Relaxed structures: Ga5PAs4

Films of Ga5PAs4 with (11-20) faces were cut to different thicknesses. Each has the bulk's composition, and bare surfaces. Indices refer to the conventional cell of the ordered crystal (R3m). On the cubic axes of the simpler crystal in which P and As aren't told apart, (11-20) is of the type {110}. The in-plane lattice was held at the bulk's, and all atoms relaxed.

The (11-20) surface of Ga5PAs4 (R3m), 4.0 Å film, relaxed in PBE (VASP):
20
Lattice="16.6106 0 0 -0.9778 6.9116 0 0 0 15.0151" pbc="T T F"
As 4.054 1.595 6.216
As 13.809 2.902 6.224
As 7 4.395 6.229
As 0.141 5.696 6.218
P 10.902 0.19 6.42
Ga 6.217 2.263 7.199
Ga 15.969 3.573 7.214
Ga 9.159 5.028 7.232
Ga 2.3 6.378 7.205
Ga 13.01 0.81 7.255
Ga 16.458 0.117 7.801
Ga 9.647 1.572 7.783
Ga 2.789 2.922 7.81
Ga 12.521 4.266 7.76
Ga 5.728 5.719 7.816
P 10.413 3.646 8.595
As 7.489 0.939 8.786
As 0.63 2.24 8.797
As 3.565 5.051 8.799
As 13.32 6.358 8.791

The (11-20) surface of Ga5PAs4 (R3m), 6.0 Å film, relaxed in PBE (VASP):
30
Lattice="16.6106 0 0 -0.9778 6.9116 0 0 0 17.0302" pbc="T T F"
As 3.898 1.765 6.233
As 13.596 3.119 6.241
As 6.885 4.539 6.236
As -0.029 5.889 6.235
P 10.745 0.328 6.386
Ga 6.235 2.244 6.846
Ga 2.308 6.373 6.847
Ga 12.986 0.825 6.873
Ga 15.937 3.593 6.851
Ga 9.199 5.009 6.923
As 7.498 0.907 8.515
Ga 9.987 1.241 8.515
As 0.613 2.259 8.515
Ga 3.118 2.564 8.515
P 10.392 3.657 8.515
Ga 12.796 3.936 8.515
As 3.584 5.037 8.515
Ga 6.087 5.341 8.515
As 13.305 6.397 8.515
Ga -0.805 6.694 8.515
Ga 9.199 5.009 10.107
Ga 12.986 0.825 10.158
Ga 6.235 2.244 10.184
Ga 15.937 3.593 10.179
Ga 2.308 6.373 10.183
P 10.745 0.328 10.644
As 3.898 1.765 10.797
As 13.596 3.119 10.79
As 6.885 4.539 10.794
As -0.029 5.889 10.795

The (11-20) surface of Ga5PAs4 (R3m), 8.1 Å film, relaxed in PBE (VASP):
40
Lattice="16.6106 0 0 -0.9778 6.9116 0 0 0 19.0453" pbc="T T F"
As 3.913 1.76 6.189
As 13.597 3.111 6.201
As 6.894 4.536 6.205
As -0.047 5.893 6.195
P 10.739 0.327 6.424
Ga 6.207 2.287 6.935
Ga 15.897 3.638 6.932
Ga 2.251 6.42 6.924
Ga 12.955 0.87 6.982
Ga 9.155 5.038 7.046
Ga 3.047 2.652 8.363
Ga 12.735 4.014 8.375
Ga 5.988 5.431 8.362
Ga -0.885 6.781 8.382
Ga 9.926 1.305 8.452
As 7.453 0.958 8.58
As 0.574 2.313 8.554
P 10.36 3.697 8.574
As 3.519 5.095 8.559
As 13.257 6.444 8.579
P 10.848 0.241 10.471
As 4.008 1.639 10.487
As 13.745 2.989 10.467
As 6.964 4.414 10.465
As 0.085 5.768 10.491
Ga 9.438 4.761 10.593
Ga 13.224 0.558 10.67
Ga 6.477 1.975 10.683
Ga -0.396 3.326 10.664
Ga 2.558 6.107 10.682
Ga 9.644 1.582 12
Ga 16.386 0.182 12.114
Ga 2.74 2.964 12.121
Ga 12.466 4.326 12.063
Ga 5.718 5.743 12.11
P 10.25 3.783 12.621
As 7.383 1.08 12.841
As 13.108 6.567 12.844
As 0.442 2.438 12.85
As 3.424 5.216 12.856
